Relaxed structures: CsNaS

Hydrostatic pressure was applied to CsNaS. The atoms and the lattice relaxed at each pressure.

CsNaS (P4/nmm), relaxed in PBEsol (VASP):
{"group": "P4/nmm", "origin": 2, "cell": {"a": 4.744, "c": 7.812}, "sites": [["Cs", "2c", 0.25, 0.25, 0.3517], ["Na", "2a", 0.25, 0.75, 0], ["S", "2c", 0.25, 0.25, 0.8036]]}

CsNaS (P4/nmm), relaxed in LDA (Quantum ESPRESSO):
{"group": "P4/nmm", "origin": 2, "cell": {"a": 4.642, "c": 7.688}, "sites": [["Cs", "2c", 0.25, 0.25, 0.3543], ["Na", "2a", 0.25, 0.75, 0], ["S", "2c", 0.25, 0.25, 0.8029]]}

CsNaS (P4/nmm), at 0.5 GPa, relaxed in PBEsol (VASP):
{"group": "P4/nmm", "origin": 2, "cell": {"a": 4.711, "c": 7.763}, "sites": [["Cs", "2c", 0.25, 0.25, 0.3527], ["Na", "2a", 0.25, 0.75, 0], ["S", "2c", 0.25, 0.25, 0.803]]}

CsNaS (P4/nmm), at 1 GPa, relaxed in PBEsol (VASP):
{"group": "P4/nmm", "origin": 2, "cell": {"a": 4.68, "c": 7.719}, "sites": [["Cs", "2c", 0.25, 0.25, 0.3536], ["Na", "2a", 0.25, 0.75, 0], ["S", "2c", 0.25, 0.25, 0.8024]]}

CsNaS (P4/nmm), at 1.5 GPa, relaxed in PBEsol (VASP):
{"group": "P4/nmm", "origin": 2, "cell": {"a": 4.652, "c": 7.68}, "sites": [["Cs", "2c", 0.25, 0.25, 0.3543], ["Na", "2a", 0.25, 0.75, 0], ["S", "2c", 0.25, 0.25, 0.802]]}

CsNaS (P4/nmm), at 1.5 GPa, relaxed in LDA (Quantum ESPRESSO):
{"group": "P4/nmm", "origin": 2, "cell": {"a": 4.561, "c": 7.583}, "sites": [["Cs", "2c", 0.25, 0.25, 0.3567], ["Na", "2a", 0.25, 0.75, 0], ["S", "2c", 0.25, 0.25, 0.8015]]}
